Relaxed structures from a DFT study of Zn on Al's site in AlAs (F-43m)

They can include metastable forms and reference structures, such as a clean host or a free molecule. Learned potentials proposed many of the starting structures, and made any amorphous part.

A periodic cell (Al26As27Zn, charge -1), relaxed in r2SCAN:
54
Lattice="-8.5181 0 8.5181 0 8.5181 8.5181 -8.5181 8.5181 0" pbc="T T T"
As -7.098 7.098 4.246
As -4.26 4.266 4.26
As -9.941 9.94 4.252
Al -5.683 5.688 5.683
Al -8.517 8.518 5.669
Al -11.353 11.362 5.682
As -7.096 4.249 7.095
As -9.938 7.098 7.097
As -4.248 7.099 7.101
As -12.784 9.941 7.092
As -7.098 9.938 7.099
As -9.937 12.791 7.101
Zn -8.515 0.011 8.519
Al -8.517 5.668 8.517
Al -11.367 8.519 8.516
Al -5.669 8.519 8.52
Al -14.21 11.342 8.542
Al -8.516 11.369 8.519
Al -11.34 14.215 8.55
As -9.939 4.253 9.941
As -12.788 7.099 9.936
As -7.1 7.098 9.938
As -15.632 9.928 9.924
As -9.937 9.938 9.937
As -4.25 9.939 9.943
As -12.777 12.774 9.931
As -7.098 12.791 9.939
As -9.923 15.637 9.925
Al -14.214 8.547 11.339
Al -17.011 11.344 11.346
Al -8.548 14.214 11.341
Al -11.344 17.008 11.346
Al -11.354 5.687 11.355
Al -8.517 8.52 11.368
Al -11.364 11.357 11.364
Al -5.681 11.361 11.353
Al -14.194 14.189 11.36
As -9.937 7.099 12.789
As -12.777 9.926 12.779
As -7.093 9.941 12.786
As -15.622 12.778 12.778
As -9.93 12.772 12.777
As -12.776 15.614 12.777
Al -11.339 8.546 14.217
Al -8.544 11.34 14.213
Al -14.19 11.36 14.191
Al -17.007 14.215 14.215
Al -11.358 14.186 14.193
Al -14.208 17.008 14.208
As -9.923 9.926 15.635
As -12.775 12.775 15.623
As -15.628 15.635 15.631
Al -11.344 11.344 17.014
Al -14.212 14.213 17.006

A periodic cell (Al63As64Zn, charge -1), relaxed in r2SCAN:
128
Lattice="-11.3574 0 11.3574 0 11.3574 11.3574 -11.3574 11.3574 0" pbc="T T T"
As -9.938 9.939 4.249
As -4.259 4.262 4.259
As -7.1 7.102 4.258
As -12.779 12.78 4.251
Al -5.679 5.682 5.679
Al -8.525 8.525 5.673
Al -11.358 11.357 5.664
Al -14.192 14.193 5.674
As -7.099 4.261 7.098
As -9.938 7.098 7.096
As -4.258 7.102 7.1
As -12.776 9.94 7.096
As -7.096 9.94 7.096
As -15.618 12.779 7.096
As -9.94 12.776 7.096
As -12.777 15.621 7.096
Al -8.523 5.675 8.523
Al -11.359 8.515 8.515
Al -5.673 8.525 8.524
Al -14.199 11.355 8.516
Al -8.516 11.359 8.516
Al -17.04 14.193 8.523
Al -11.355 14.2 8.516
Al -14.191 17.042 8.524
As -9.936 4.252 9.936
As -12.776 7.097 9.939
As -7.096 7.098 9.938
As -15.619 9.94 9.938
As -9.937 9.938 9.937
As -4.249 9.939 9.939
As -18.464 12.78 9.935
As -12.778 12.779 9.937
As -7.096 12.776 9.94
As -15.619 15.621 9.938
As -9.94 15.62 9.94
As -12.778 18.467 9.937
Zn -11.358 0.004 11.357
Al -11.357 5.664 11.357
Al -14.199 8.516 11.355
Al -8.516 8.515 11.36
Al -17.051 11.358 11.356
Al -11.357 11.357 11.357
Al -5.665 11.357 11.359
Al -19.89 14.182 11.381
Al -14.199 14.199 11.359
Al -8.516 14.199 11.356
Al -17.037 17.036 11.366
Al -11.357 17.051 11.358
Al -14.182 19.89 11.384
As -12.778 4.252 12.778
As -15.619 7.098 12.777
As -9.939 7.096 12.776
As -18.465 9.939 12.776
As -12.778 9.938 12.778
As -7.096 9.94 12.776
As -21.298 12.778 12.774
As -15.619 12.776 12.775
As -9.937 12.779 12.778
As -4.251 12.779 12.78
As -18.454 15.619 12.775
As -12.776 15.62 12.775
As -7.096 15.621 12.777
As -15.619 18.454 12.776
As -9.938 18.468 12.777
As -12.776 21.3 12.776
Al -14.192 5.675 14.192
Al -17.042 8.525 14.191
Al -11.355 8.516 14.199
Al -19.892 11.383 14.18
Al -14.199 11.359 14.199
Al -8.516 11.355 14.199
Al -22.691 14.182 14.183
Al -17.04 14.197 14.198
Al -11.359 14.199 14.199
Al -5.674 14.193 14.192
Al -19.874 17.032 14.198
Al -14.199 17.039 14.199
Al -8.524 17.042 14.191
Al -17.033 19.873 14.199
Al -11.384 19.891 14.181
Al -14.183 22.689 14.184
As -12.777 7.098 15.619
As -15.619 9.94 15.619
As -9.939 9.94 15.62
As -18.455 12.776 15.618
As -12.775 12.776 15.619
As -7.096 12.779 15.618
As -21.297 15.619 15.618
As -15.616 15.615 15.616
As -9.938 15.621 15.619
As -18.456 18.456 15.617
As -12.776 18.454 15.619
As -15.62 21.297 15.62
Al -14.191 8.525 17.042
Al -17.036 11.367 17.036
Al -19.875 14.197 17.032
Al -14.197 14.196 17.041
Al -8.523 14.193 17.04
Al -22.706 17.036 17.036
Al -17.036 17.033 17.036
Al -11.366 17.036 17.037
Al -19.874 19.873 17.04
Al -14.198 19.873 17.033
Al -17.036 22.708 17.036
Al -11.356 11.358 17.051
As -12.777 9.938 18.465
As -15.618 12.776 18.455
As -9.935 12.78 18.464
As -18.456 15.615 18.457
As -12.775 15.619 18.455
As -21.296 18.454 18.453
As -15.616 18.455 18.456
As -18.453 21.297 18.453
Al -14.18 11.382 19.892
Al -17.032 14.197 19.875
Al -11.381 14.181 19.89
Al -19.874 17.039 19.874
Al -14.197 17.031 19.875
Al -22.688 19.891 19.891
Al -17.039 19.873 19.874
Al -19.889 22.69 19.889
As -12.775 12.778 21.298
As -15.618 15.619 21.297
As -18.453 18.454 21.296
As -21.297 21.3 21.296
Al -14.182 14.182 22.692
Al -17.036 17.036 22.707
Al -19.891 19.891 22.688

A periodic cell (Al26As27Zn, charge -1), relaxed in HSE06:
54
Lattice="-8.5181 0 8.5181 0 8.5181 8.5181 -8.5181 8.5181 0" pbc="T T T"
As -4.256 4.265 4.258
As -7.101 7.102 4.253
As -9.94 9.944 4.254
Al -5.681 5.684 5.68
Al -8.52 8.52 5.672
Al -11.354 11.358 5.683
As -7.097 4.258 7.097
As -9.938 7.096 7.096
As -4.253 7.1 7.101
As -12.782 9.942 7.097
As -7.097 9.941 7.098
As -9.937 12.788 7.098
Zn -8.517 0.005 8.52
Al -8.519 5.67 8.52
Al -11.362 8.517 8.516
Al -5.671 8.519 8.52
Al -14.207 11.346 8.541
Al -8.518 11.364 8.518
Al -11.345 14.207 8.545
As -9.941 4.256 9.941
As -12.783 7.103 9.935
As -7.095 7.098 9.939
As -15.616 9.942 9.936
As -9.939 9.94 9.939
As -4.254 9.944 9.943
As -12.777 12.778 9.935
As -7.097 12.787 9.936
As -9.94 15.62 9.941
Al -14.211 8.542 11.344
Al -17.012 11.345 11.346
Al -8.543 14.207 11.345
Al -11.347 17.013 11.349
Al -11.354 5.688 11.355
Al -8.517 8.517 11.364
Al -11.363 11.359 11.364
Al -5.683 11.358 11.357
Al -14.193 14.187 11.362
As -9.936 7.102 12.786
As -12.776 9.932 12.777
As -7.096 9.939 12.783
As -15.62 12.776 12.778
As -9.933 12.777 12.778
As -12.776 15.617 12.776
Al -11.344 8.542 14.213
Al -8.539 11.345 14.209
Al -14.189 11.359 14.191
Al -17.009 14.209 14.21
Al -11.361 14.186 14.194
Al -14.204 17.011 14.206
As -9.934 9.94 15.618
As -12.776 12.776 15.623
As -15.614 15.623 15.614
Al -11.344 11.343 17.014
Al -14.208 14.21 17.009

A periodic cell (Al26As27Zn, net moment 1 μB), relaxed in HSE06:
54
Lattice="-8.5181 0 8.5181 0 8.5181 8.5181 -8.5181 8.5181 0" pbc="T T T"
Al -5.68 5.685 0.007
Al -2.824 0.017 2.826
Al -5.676 2.838 2.839
Al -8.524 5.679 2.846
As -4.259 4.26 4.259
As -7.092 7.1 4.256
As -9.924 9.94 4.26
Al -5.704 0.027 5.705
Al -2.839 2.838 5.677
Al -11.355 5.684 5.689
Al -5.68 5.677 5.681
Al -0.004 5.685 5.681
Al -8.509 8.512 5.679
As -7.097 4.254 7.098
As -9.933 7.106 7.104
As -4.254 7.099 7.092
As -12.779 9.946 7.111
As -7.096 9.941 7.097
As -9.938 12.775 7.099
Zn -8.534 0.052 8.532
Al -8.515 5.675 8.516
Al -11.36 8.517 8.525
Al -5.677 8.512 8.51
Al -14.208 11.361 8.546
Al -8.516 11.355 8.518
Al -11.361 14.197 8.524
As -9.933 4.257 9.934
As -12.779 7.101 9.945
As -7.103 7.106 9.934
As -15.604 9.936 9.945
As -9.94 9.943 9.941
As -4.258 9.94 9.924
As -12.779 12.781 9.946
As -7.099 12.776 9.94
As -9.938 15.58 9.94
Al -17.012 11.356 11.346
Al -11.353 5.676 11.354
Al -5.687 5.686 11.357
Al -14.202 8.538 11.354
Al -8.523 8.516 11.361
Al -11.362 11.358 11.366
As -9.944 7.1 12.779
As -12.777 9.936 12.779
As -7.109 9.947 12.779
As -15.616 12.78 12.779
As -9.944 12.782 12.782
As -12.78 15.623 12.782
Al -11.352 8.537 14.203
Al -14.192 11.358 14.195
Al -8.543 11.361 14.209
As -9.943 9.937 15.602
As -12.778 12.78 15.619
As -15.625 15.596 15.625
Al -11.343 11.355 17.014

A periodic cell (Al26As27Zn, charge -1), relaxed in DD-RSH-CAM:
54
Lattice="-8.5181 0 8.5181 0 8.5181 8.5181 -8.5181 8.5181 0" pbc="T T T"
As -4.256 4.265 4.258
As -7.101 7.101 4.254
As -9.94 9.945 4.254
Al -5.68 5.683 5.68
Al -8.519 8.519 5.673
Al -11.355 11.358 5.683
As -7.096 4.259 7.097
As -9.937 7.097 7.096
As -4.254 7.1 7.101
As -12.781 9.942 7.097
As -7.097 9.941 7.098
As -9.937 12.788 7.098
Zn -8.517 0.003 8.52
Al -8.519 5.67 8.52
Al -11.362 8.517 8.516
Al -5.671 8.519 8.52
Al -14.204 11.349 8.54
Al -8.519 11.363 8.518
Al -11.348 14.204 8.544
As -9.941 4.257 9.942
As -12.783 7.103 9.936
As -7.096 7.098 9.938
As -9.939 9.94 9.939
As -4.255 9.944 9.943
As -15.607 9.952 9.945
As -12.777 12.777 9.937
As -7.097 12.787 9.936
As -9.951 15.61 9.951
Al -14.208 8.542 11.347
Al -17.013 11.348 11.349
Al -8.542 14.204 11.348
Al -11.354 5.688 11.355
Al -8.517 8.516 11.364
Al -11.362 11.358 11.364
Al -5.683 11.358 11.357
Al -14.194 14.187 11.362
Al -11.351 17.014 11.353
As -9.936 7.103 12.785
As -12.776 9.934 12.777
As -7.096 9.94 12.782
As -15.619 12.776 12.778
As -9.934 12.777 12.778
As -12.776 15.615 12.776
Al -11.347 8.541 14.21
Al -8.538 11.348 14.206
Al -14.19 11.358 14.192
Al -17.009 14.206 14.206
Al -11.361 14.186 14.194
Al -14.2 17.012 14.202
As -9.942 9.95 15.609
As -12.776 12.776 15.621
As -15.604 15.613 15.604
Al -11.347 11.346 17.015
Al -14.205 14.207 17.01

A periodic cell (Al26As27Zn, net moment 1 μB), relaxed in DD-RSH-CAM:
54
Lattice="-8.5181 0 8.5181 0 8.5181 8.5181 -8.5181 8.5181 0" pbc="T T T"
Al -5.677 5.682 0.009
Al -2.825 0.018 2.826
Al -5.675 2.838 2.838
Al -8.523 5.677 2.85
As -4.258 4.26 4.258
As -7.092 7.1 4.256
As -9.924 9.941 4.258
Al -5.702 0.032 5.703
Al -2.838 2.838 5.676
Al -11.355 5.686 5.691
Al -5.68 5.677 5.681
Al -0.006 5.682 5.678
Al -8.51 8.513 5.678
As -7.097 4.254 7.099
As -9.933 7.107 7.105
As -4.255 7.099 7.093
As -12.778 9.948 7.111
As -7.096 9.941 7.097
As -9.939 12.776 7.099
Zn -8.537 0.052 8.535
Al -8.515 5.674 8.517
Al -2.846 5.677 8.524
Al -11.36 8.518 8.525
Al -5.676 8.513 8.511
Al -14.207 11.363 8.546
Al -8.517 11.356 8.518
As -9.933 4.256 9.934
As -12.778 7.102 9.945
As -7.103 7.107 9.934
As -9.941 9.945 9.942
As -4.257 9.941 9.924
As -12.781 12.782 9.946
As -7.099 12.777 9.94
As -15.593 9.942 9.953
As -9.948 15.568 9.951
Al -17.012 11.355 11.345
Al -11.352 5.676 11.353
Al -5.688 5.687 11.357
Al -14.2 8.538 11.357
Al -8.523 8.517 11.361
Al -11.364 11.36 11.367
As -9.944 7.101 12.778
As -12.778 9.935 12.78
As -7.11 9.949 12.778
As -15.618 12.778 12.778
As -9.944 12.782 12.783
As -12.781 15.625 12.783
Al -11.354 8.537 14.201
Al -14.193 11.358 14.196
Al -8.544 11.362 14.208
As -9.951 9.944 15.591
As -12.777 12.779 15.62
As -15.609 15.581 15.609
Al -11.343 11.354 17.014
